Relaxed structures: ZrGe

Films of ZrGe with (100) faces were cut to different thicknesses. Each has the bulk's composition, and bare surfaces. The in-plane lattice was held at the bulk's, and all atoms relaxed.

The (100) surface of ZrGe (Pnma), 3.5 Å film, relaxed in PBE (GPAW):
4
Lattice="3.9394 0 0 0 5.4189 0 0 0 15.5188" pbc="T T F"
Zr 0.985 4.786 6.813
Ge 0.985 2.021 7.136
Ge 2.955 3.398 8.383
Zr 2.955 0.633 8.706

The (100) surface of ZrGe (Pnma), 7.1 Å film, relaxed in PBE (GPAW):
8
Lattice="3.9394 0 0 0 5.4189 0 0 0 19.0679" pbc="T T F"
Zr 0.985 4.769 6.878
Ge 0.985 1.991 7.14
Ge 2.955 3.42 8.14
Zr 2.955 0.657 8.991
Zr 0.985 3.367 10.077
Ge 0.985 0.71 10.928
Ge 2.955 4.701 11.928
Zr 2.955 2.06 12.19

The (100) surface of ZrGe (Pnma), 10.6 Å film, relaxed in PBE (GPAW):
12
Lattice="3.9394 0 0 0 5.4189 0 0 0 22.6169" pbc="T T F"
Zr 0.985 4.775 6.872
Ge 0.985 1.996 7.137
Ge 2.955 3.442 8.11
Zr 2.955 0.67 9
Zr 0.985 3.429 10.042
Ge 0.985 0.827 10.957
Ge 2.955 4.592 11.66
Zr 2.955 1.989 12.575
Zr 0.985 4.749 13.617
Ge 0.985 1.977 14.507
Ge 2.955 3.423 15.48
Zr 2.955 0.644 15.745
